RbNaTeCl6 (P312)

RbNaTeCl6 was derived from RbNaTeBr6 (P312) by replacing Br by Cl.

Structure relaxed by r2SCAN in our DFT code. Also run on that structure: the hybrid HSE06 (VASP). Relaxed separately: PBEsol (VASP).

Computing times, on virtual CPUs of a shared AMD EPYC server
Method | k-points | One run
r2SCAN (our DFT code) | 4×4×3 | 34 s on 1 CPU
PBEsol (VASP) | 4×4×3 | not given
rSCAN (GPAW) | 4×4×3 | not given
DD-RSH-CAM (VASP) | 2×2×2 | not given
HSE06 (VASP) | 2×2×2 | not given
One run is the wall time to compute the 9-atom cell from scratch, at fixed geometry with those k-points, plus any analysis of its bands, orbitals and charges, which differs between methods. One run of DD-RSH-CAM (VASP) leaves out the run for its permittivity. Semilocal runs correct the energies, forces and stresses of HSE06 (VASP) for a coarse k-mesh, and a single run's time leaves them out.

Spin-orbit coupling is left out of the properties listed below, though the crystal holds Te. The HSE06 k-mesh is coarse, which can put its gap about 0.05 eV off.

The crystal is trigonal (P312). Its primitive cell in POSCAR format:
RbNaTeCl6
1.0
7.0031 0 0
-3.5015 6.0648 0
0 0 7.101
Na Cl Rb Te
1 6 1 1
Direct
0.3333 0.6667 0.5
0.3798 0.0249 0.7087
0.9751 0.3549 0.7087
0.6451 0.6202 0.7087
0.9751 0.6202 0.2913
0.6451 0.0249 0.2913
0.3798 0.3549 0.2913
0 0 0
0.6667 0.3333 0.5

At 0 K, r2SCAN finds a vibration that is very soft or unstable.

Band gap (eV): r2SCAN gives 3.41, HSE06 gives 3.95, PBEsol gives 3.15
Formation energy (eV/atom): r2SCAN gives −1.391, PBEsol gives −1.252
Volume per atom (Å³): r2SCAN gives 33.51, PBEsol gives 32.95
Bulk modulus (GPa): PBEsol gives 11
Harmonic-mean electron mass (m_e): r2SCAN gives 1.835, HSE06 gives 1.651, PBEsol gives 1.655
Mean electronic permittivity: r2SCAN gives 2.76, PBEsol gives 2.90

In r2SCAN the gap is nearly direct; the valence edge is mainly Cl p; the conduction edge is mainly Te p and Cl p. The hybrid DD-RSH-CAM in the program VASP disagrees on the band gap, giving 5.48 eV. Local-orbital LDA in the program CP2K disagrees on the harmonic-mean electron mass, giving 1.112 m_e.